Crystal record: Tl2Te5 (I4/m)

This crystal was modelled from Ga2Te5 (I4/m) by replacing Ga by Tl.

VASP relaxed the cell in PBEsol, with PBE PAW potentials (Te, Tl_d), a 450 eV cutoff, Gaussian smearing of 0.02 eV. A copy was also relaxed with the machine-learned potential PET-OMat-S+D3(BJ) and r2SCAN (VASP).

Computing times, on virtual CPUs of a shared server
Method | k-points | One run
PBEsol (VASP) | 5×5×5 | 87 s on 1 CPU
r2SCAN (VASP) | 5×5×5 | 3.1 min on 2 CPUs
PET-OMat-S+D3(BJ) | n/a | under 1 s on 1 CPU
One run is the wall time to compute the 7-atom cell from scratch, at fixed geometry with those k-points, plus any analysis of its bands, orbitals and charges, which differs between methods.

Spin-orbit coupling is left out of the properties listed below, though the crystal holds Te and Tl. In r2SCAN, the valence edge lies off the points of symmetry and was only roughly located, which at times puts the hole mass 10% or more off.

The crystal is tetragonal (I4/m). Its primitive cell in JSON:
{"lattice_angstrom": [[-3.9841, 3.9841, 3.7019], [3.9841, -3.9841, 3.7019], [3.9841, 3.9841, -3.7019]], "species": ["Tl", "Tl", "Te", "Te", "Te", "Te", "Te"], "fractional": [[0.25, 0.75, 0.5], [0.75, 0.25, 0.5], [0.6862, 0.2112, 0.8974], [0.3138, 0.7888, 0.1026], [0.7888, 0.6862, 0.475], [0.2112, 0.3138, 0.525], [0.0, 0.0, 0.0]]}

Tl has 4 Te at 2.91 Å.

Property | PBEsol | PET-OMat-S+D3(BJ) | r2SCAN
Band gap (eV) | 0.00 | n/a | 0.44
Formation energy (eV/atom) | −0.013 | −0.021 | −0.091
Volume per atom (Å³) | 33.58 | 33.71 | 36.75
Bulk modulus (GPa) | 19 | n/a | n/a
Harmonic-mean hole mass (m_e) | n/a | n/a | 0.31

It has no band gap in PBEsol. Local-orbital RPBE in the program SIESTA disagrees on the volume per atom, giving 43.20 Å³.

At 0 K, PBEsol finds no imaginary vibration at the zone centre, though PET-OMat-S+D3(BJ) finds a vibration that is very soft or unstable.